Relaxed structures: MgSe

In MgSe, a fraction x of the Mg atoms was replaced by Cd. Every composition used one cell of 8 atoms with 4 of these sites, and the atoms and the lattice relaxed.

MgSe (F-43m), relaxed in r2SCAN+rVV10 (VASP):
{"group": "F-43m", "cell": {"a": 5.922}, "sites": [["Mg", "4a", 0, 0, 0], ["Se", "4c", 0.25, 0.25, 0.25]]}

Mg3CdSe4 (P-43m), relaxed in r2SCAN (VASP):
{"group": "P-43m", "cell": {"a": 5.987}, "sites": [["Cd", "1a", 0, 0, 0], ["Mg", "3c", 0, 0.5, 0.5], ["Se", "4e", 0.2562, 0.2562, 0.2562]]}

Mg3CdSe4 (P-43m), relaxed in LDA (Quantum ESPRESSO):
{"group": "P-43m", "cell": {"a": 5.907}, "sites": [["Cd", "1a", 0, 0, 0], ["Mg", "3c", 0, 0.5, 0.5], ["Se", "4e", 0.2548, 0.2548, 0.2548]]}

Mg3CdSe4 (P-43m), relaxed in r2SCAN+rVV10 (VASP):
{"group": "P-43m", "cell": {"a": 5.968}, "sites": [["Cd", "1a", 0, 0, 0], ["Mg", "3c", 0, 0.5, 0.5], ["Se", "4e", 0.2562, 0.2562, 0.2562]]}

MgCdSe2 (P-4m2), relaxed in r2SCAN+rVV10 (VASP):
{"group": "P-4m2", "cell": {"a": 4.264, "c": 5.983}, "sites": [["Cd", "1a", 0, 0, 0], ["Mg", "1c", 0.5, 0.5, 0.5], ["Se", "2g", 0, 0.5, 0.7378]]}

MgCdSe2 (P-4m2), relaxed in WC (SIESTA):
{"group": "P-4m2", "cell": {"a": 4.286, "c": 5.99}, "sites": [["Cd", "1a", 0, 0, 0], ["Mg", "1c", 0.5, 0.5, 0.5], ["Se", "2g", 0, 0.5, 0.7414]]}

MgCd3Se4 (P-43m), relaxed in r2SCAN+rVV10 (VASP):
{"group": "P-43m", "cell": {"a": 6.062}, "sites": [["Cd", "3d", 0, 0, 0.5], ["Mg", "1b", 0.5, 0.5, 0.5], ["Se", "4e", 0.2558, 0.2558, 0.7442]]}

CdSe (F-43m), relaxed in r2SCAN+rVV10 (VASP):
{"group": "F-43m", "cell": {"a": 6.11}, "sites": [["Cd", "4a", 0, 0, 0], ["Se", "4c", 0.25, 0.25, 0.25]]}
